Relaxed structures: ScVO4

In ScVO4, one V atom in 4 was replaced by Cr, Zn or Pd. All runs used one cell of 24 atoms, in which the atoms and the lattice relaxed.

Cr substituting for V in ScVO4 (I41/a), 1 in 4, spin-polarized, relaxed in r2SCAN:
24
Lattice="2.421 -2.4206 5.3257 -2.421 2.4206 5.3257 -4.8409 -4.8402 0" pbc="T T T"
O -3.683 -4.054 1.816
O -1.156 -0.78 1.783
Cr -2.42 -4.84 2.662
Sc -4.841 -2.42 2.686
O -3.207 -6.099 3.516
O -1.634 -3.582 3.516
O -3.2 -1.267 3.537
O -1.642 1.267 3.537
O -0.778 -1.269 4.445
O -4.057 -3.57 4.465
Sc -2.42 -7.254 5.325
V 0 -4.839 5.326
Sc -2.42 -2.427 5.325
V 0.001 -0.002 5.326
O -3.573 -5.619 6.205
O -1.267 -4.062 6.205
O -3.571 -0.784 6.188
O -1.271 0.784 6.188
O -3.578 -3.206 7.141
O -1.264 -1.64 7.108
V 0 -2.42 7.987
Sc -2.421 0 7.966
O -3.205 -3.69 9.791
O -1.642 -1.152 9.771

Cr substituting for V in ScVO4 (I41/a), 1 in 4, spin-polarized, relaxed in PBEsol:
24
Lattice="2.4133 -2.4131 5.2908 -2.4133 2.4131 5.2908 -4.8257 -4.8253 0" pbc="T T T"
O -3.674 -4.04 1.798
O -1.148 -0.778 1.763
Cr -2.413 -4.825 2.645
Sc -4.826 -2.412 2.671
O -3.198 -6.082 3.499
O -1.627 -3.569 3.499
O -3.19 -1.268 3.52
O -1.636 1.269 3.52
O -4.043 -3.554 4.43
O -0.777 -1.27 4.407
Sc -2.412 -7.232 5.291
V -0.001 -4.822 5.291
Sc -2.413 -2.419 5.291
V 0.001 -0.004 5.291
O -3.556 -5.603 6.172
O -1.269 -4.048 6.172
O -3.554 -0.782 6.154
O -1.272 0.783 6.154
O -3.564 -3.198 7.089
O -1.265 -1.634 7.054
V 0 -2.413 7.935
Sc -2.413 0 7.912
O -3.195 -3.683 9.721
O -1.636 -1.142 9.698

Cr substituting for V in ScVO4 (I41/a), 1 in 4, spin-polarized, relaxed in r2SCAN+rVV10:
24
Lattice="2.4154 -2.4153 5.3004 -2.4154 2.4153 5.3004 -4.8306 -4.8304 0" pbc="T T T"
O -3.676 -4.044 1.802
O -1.153 -0.78 1.769
Cr -2.415 -4.83 2.65
Sc -4.831 -2.415 2.673
O -3.202 -6.087 3.505
O -1.628 -3.574 3.505
O -3.195 -1.265 3.525
O -1.636 1.265 3.525
O -4.046 -3.563 4.439
O -0.779 -1.267 4.419
Sc -2.415 -7.239 5.3
V -0.001 -4.828 5.3
Sc -2.415 -2.422 5.3
V 0.001 -0.002 5.3
O -3.565 -5.61 6.181
O -1.266 -4.051 6.181
O -3.563 -0.785 6.164
O -1.268 0.785 6.164
O -3.57 -3.202 7.102
O -1.262 -1.635 7.07
V 0 -2.415 7.95
Sc -2.415 0 7.929
O -3.2 -3.683 9.739
O -1.637 -1.149 9.719

Zn substituting for V in ScVO4 (I41/a), 1 in 4, spin-polarized, relaxed in r2SCAN:
24
Lattice="2.4685 -2.4661 5.281 -2.4685 2.4661 5.281 -4.9207 -4.9159 0" pbc="T T T"
O -3.939 -4.069 1.714
O -1.19 -0.727 1.738
V -2.464 0.004 2.641
Zn -2.456 -4.92 2.705
Sc -4.925 -2.454 2.694
Sc 0.004 -2.462 2.656
O -3.243 -1.263 3.534
O -1.685 1.271 3.534
O -3.341 -6.361 3.557
O -1.572 -3.478 3.557
O -4.106 -3.593 4.393
O -0.778 -1.205 4.398
Sc -2.395 -2.481 5.219
Sc 2.403 -2.443 5.219
V -4.969 -4.821 5.261
V -4.881 -0.087 5.261
O -3.738 -5.543 6.215
O -1.174 -4.297 6.215
O -3.629 -0.839 6.153
O -1.3 0.847 6.153
O -3.442 -3.305 6.995
O -1.271 -1.731 7.019
O -3.275 -3.781 9.674
O -1.683 -1.253 9.679

Zn substituting for V in ScVO4 (I41/a), 1 in 4, spin-polarized, relaxed in PBEsol:
24
Lattice="2.4421 -2.4468 5.2374 -2.4421 2.4468 5.2374 -4.9066 -4.9161 0" pbc="T T T"
O -3.885 -4.036 1.688
O -1.189 -0.753 1.722
Zn -2.459 -4.911 2.63
Sc -4.901 -2.464 2.62
Sc -0.006 -2.452 2.626
V -2.448 -0.006 2.637
O -3.218 -1.294 3.511
O -1.677 1.282 3.511
O -3.345 -6.341 3.552
O -1.572 -3.48 3.552
O -0.775 -1.185 4.327
O -4.096 -3.602 4.357
Sc -2.495 -7.327 5.242
V -4.927 -4.838 5.228
Sc -2.422 -2.494 5.242
V -4.875 -0.09 5.228
O -3.706 -5.644 6.134
O -1.211 -4.177 6.134
O -3.604 -0.832 6.117
O -1.291 0.82 6.117
O -3.475 -3.338 6.926
O -1.265 -1.705 6.959
O -3.264 -3.772 9.595
O -1.678 -1.273 9.565

Zn substituting for V in ScVO4 (I41/a), 1 in 4, spin-polarized, relaxed in r2SCAN+rVV10:
24
Lattice="2.4557 -2.4542 5.2622 -2.4557 2.4542 5.2622 -4.9122 -4.9091 0" pbc="T T T"
O -3.924 -4.061 1.705
O -1.187 -0.734 1.731
Sc 0 -2.454 2.64
V -2.456 0 2.638
Zn -2.456 -4.909 2.696
Sc -4.912 -2.455 2.684
O -3.347 -6.341 3.546
O -1.565 -3.477 3.546
O -3.241 -1.266 3.526
O -1.671 1.266 3.526
O -4.091 -3.591 4.376
O -0.785 -1.203 4.377
V -4.959 -4.817 5.238
Sc -2.389 -2.481 5.207
Sc 2.389 -2.428 5.207
V -4.865 -0.092 5.238
O -3.618 -0.845 6.135
O -1.294 0.845 6.135
O -3.731 -5.544 6.19
O -1.182 -4.274 6.19
O -3.444 -3.303 6.967
O -1.269 -1.721 6.993
O -3.278 -3.773 9.638
O -1.672 -1.251 9.639

Pd substituting for V in ScVO4 (I41/a), 1 in 4, spin-polarized, relaxed in r2SCAN:
24
Lattice="2.2505 -2.3654 5.2511 -2.2505 2.3654 5.2511 -5.0403 -5.2748 0" pbc="T T T"
O -3.866 -4.401 1.718
O -1.249 -0.84 1.828
V -2.385 -0.136 2.867
Pd -2.655 -5.139 3.016
O -1.597 -3.603 3.495
O 1.327 -1.4 3.495
O -3.434 -1.454 3.557
O -1.337 1.182 3.557
O -3.942 -4.065 4.273
O -1.041 -1.314 4.407
V -0.06 -0.022 5.063
Sc -2.767 -7.616 5.249
Sc -2.542 -2.662 5.249
O -3.905 -5.993 6.059
O -1.405 -4.285 6.059
O -3.599 -0.987 6.091
O -1.172 0.715 6.091
O -3.694 -3.511 6.969
O -1.272 -1.798 7.08
Sc -2.655 -5.139 7.812
Sc -2.385 -0.136 7.847
O -3.618 -3.847 9.524
O -1.479 -1.323 9.659
V -2.46 -2.615 10.314

Pd substituting for V in ScVO4 (I41/a), 1 in 4, spin-polarized, relaxed in PBEsol:
24
Lattice="2.231 -2.3465 5.2088 -2.231 2.3465 5.2088 -5.0516 -5.285 0" pbc="T T T"
Sc -5.027 -5.255 0.009
O -3.889 -4.412 1.698
O -1.247 -0.836 1.805
V -2.378 -0.148 2.863
Pd -2.673 -5.137 3.004
O -1.591 -3.612 3.466
O -3.452 -1.47 3.538
O 1.296 -1.377 3.466
O -1.305 1.174 3.538
O -3.937 -4.065 4.24
O -1.068 -1.317 4.358
V -0.069 -0.02 5.002
Sc -2.55 -2.672 5.218
O -3.928 -5.987 6.013
O -1.418 -4.287 6.013
O -3.585 -0.996 6.052
O -1.171 0.7 6.052
O -3.688 -3.516 6.907
O -1.279 -1.807 7.014
Sc -2.673 -5.137 7.745
Sc -2.378 -0.148 7.783
O -3.641 -3.863 9.449
O -1.458 -1.326 9.567
V -2.457 -2.623 10.21

Pd substituting for V in ScVO4 (I41/a), 1 in 4, spin-polarized, relaxed in r2SCAN+rVV10:
24
Lattice="2.2404 -2.3551 5.2236 -2.2404 2.3551 5.2236 -5.0384 -5.2716 0" pbc="T T T"
Sc -5.016 -5.251 0.005
O -3.861 -4.398 1.701
O -1.244 -0.836 1.808
V -2.38 -0.14 2.854
Pd -2.659 -5.131 3.001
O -1.582 -3.615 3.488
O -3.436 -1.458 3.538
O 1.303 -1.376 3.488
O -1.324 1.178 3.538
O -3.937 -4.055 4.252
O -1.054 -1.313 4.376
V -0.057 -0.024 5.028
Sc -2.542 -2.657 5.228
O -3.907 -5.983 6.035
O -1.41 -4.279 6.035
O -3.593 -0.986 6.065
O -1.166 0.705 6.065
O -3.696 -3.509 6.925
O -1.275 -1.8 7.032
Sc -2.659 -5.131 7.772
Sc -2.38 -0.14 7.802
O -3.62 -3.853 9.476
O -1.465 -1.323 9.599
V -2.462 -2.611 10.252
